Pt6ZnSn (Fm-3m)

This crystal was built from Pt3Sn (Pm-3m) by replacing 50% of the Sn by Zn in an ordered pattern.

Structure relaxed by PBEsol in the program VASP. Relaxed separately: the machine-learned potential PET-OMAD-S.

Computing times, on virtual CPUs of a shared Intel Xeon server
Method | k-points | One run
PBEsol (VASP) | 9×9×9 | 88 s on 1 CPU
revTPSS (VASP) | 9×9×9 | 4.7 min on 2 CPUs
PET-OMAD-S | n/a | under 1 s on 1 CPU
One run is the wall time to compute the 8-atom cell from scratch, at fixed geometry with those k-points, plus any analysis of its bands, orbitals and charges, which differs between methods.

The thermal expansion is from quasi-harmonic theory to first order, for the perfect crystal. Against 85 measured crystals, PBEsol's mean coefficient was typically 8% off in insulators and 12% in metals, mostly too low, and one time in ten a quarter off or more. The phonons were computed in supercells, with k-meshes of their own and a smearing of 0.3 eV. The learned potential's expansion is only a rough guide: typically 10% off PBEsol's, and at times a third or more. A metal's electrons add a small part, which the learned potential leaves out. The heat capacity is that of harmonic phonons and any free electrons at the static lattice, with the work of expansion. Against 97 measured crystals, PBEsol's heat capacity was typically 1.5% off, and one time in ten 5% or more.

{"space_group": "Fm-3m (No. 225)", "abc_angstrom": [7.886, 7.886, 7.886], "angles": [90, 90, 90], "sites": [["Zn", "4a", 0, 0, 0], ["Sn", "4b", 0, 0, 0.5], ["Pt", "24d", 0, 0.25, 0.25]]}

Method | Formation energy (eV/atom) | Volume per atom (Å³) | Mean linear thermal expansion coefficient at 300 K (10⁻⁶/K) | Heat capacity at constant pressure at 300 K (J/(K·mol of atoms))
PBEsol | −0.366 | 15.32 | 10.3 | 25.2
PET-OMAD-S | −0.368 | 15.26 | 12.4 | 25.0

It has no band gap in PBEsol, and the states at the Fermi level are mainly Pt d.

At 0 K, PBEsol finds no imaginary vibration at the zone centre. Its PBEsol energy of mixing from Pt3Sn and Pt3Zn in the Pm-3m structure is −5 meV/atom.